CaSc2Pd2 (P4/mbm)

The starting structure is a calculated one from the Alexandria database (agm002967195).

How was it computed?
We optimised the atoms and lattice with plane-wave r2SCAN in our DFT code, keeping the symmetry. We then ran the hybrid HSE06 (our DFT code) on the result. For comparison we relaxed it with PBEsol (our DFT code) and the machine-learned potential PET-MAD-S 1.6.

Computing times, on virtual CPUs of a shared AMD EPYC server
Method | k-points | One run
r2SCAN (our DFT code) | 4×4×10 | 71 s on 1 CPU
r2SCAN (VASP) | 4×4×10 | not given
PBEsol (our DFT code) | 4×4×10 | 47 s on 1 CPU
r2SCAN+SOC (our DFT code) | 4×4×10 | 1.7 min on 2 CPUs
HSE06 (our DFT code) | 4×4×10 | 1.7 min on 6 CPUs
HISS (our DFT code) | 4×4×10 | 1.8 min on 6 CPUs
PET-MAD-S 1.6 | n/a | under 1 s on 1 CPU
One run is the wall time to compute the 10-atom cell from scratch, at fixed geometry with those k-points, plus any analysis of its bands, orbitals and charges, which differs between methods.

HSE06 tends to make a metal's bands too wide and its moments too large, so a GGA is often nearer to measurement. The density of states is a broadened average over interpolated bands, and can be 20% or more from the value at the Fermi level itself.

Where are the atoms?
Tetragonal, P4/mbm (No. 127), with a = 7.884 Å, c = 3.408 Å
Ca 2a (0, 0, 0)
Sc 4h (0.355, 0.145, 1/2)
Pd 4g (0.140, 0.360, 0)

What does the calculation predict?
Formation energy (eV/atom): r2SCAN gives −0.651, PBEsol gives −0.628, PET-MAD-S 1.6 gives −0.651
Volume per atom (Å³): r2SCAN gives 21.18, PBEsol gives 20.52, PET-MAD-S 1.6 gives 21.17
Bulk modulus (GPa): PBEsol gives 78, PET-MAD-S 1.6 gives 66
Density of states at E_F (states/eV per atom): r2SCAN gives 0.71, HSE06 gives 0.51, PBEsol gives 0.79
Shear modulus (GPa): PBEsol gives 19, PET-MAD-S 1.6 gives 19
Debye temperature from elasticity (K): PBEsol gives 230, PET-MAD-S 1.6 gives 228
Highest phonon at Γ (cm⁻¹): PBEsol gives 238, PET-MAD-S 1.6 gives 233

It has no band gap in r2SCAN. It has none in HSE06 or HISS either. With 6×6×13 k-points in place of 4×4×10, r2SCAN gives a density of states at E_F of 0.77 states/eV per atom.

What is known of its stability?
At 0 K, PBEsol finds no imaginary vibration at the zone centre, though PET-MAD-S 1.6 finds a vibration that is very soft or unstable.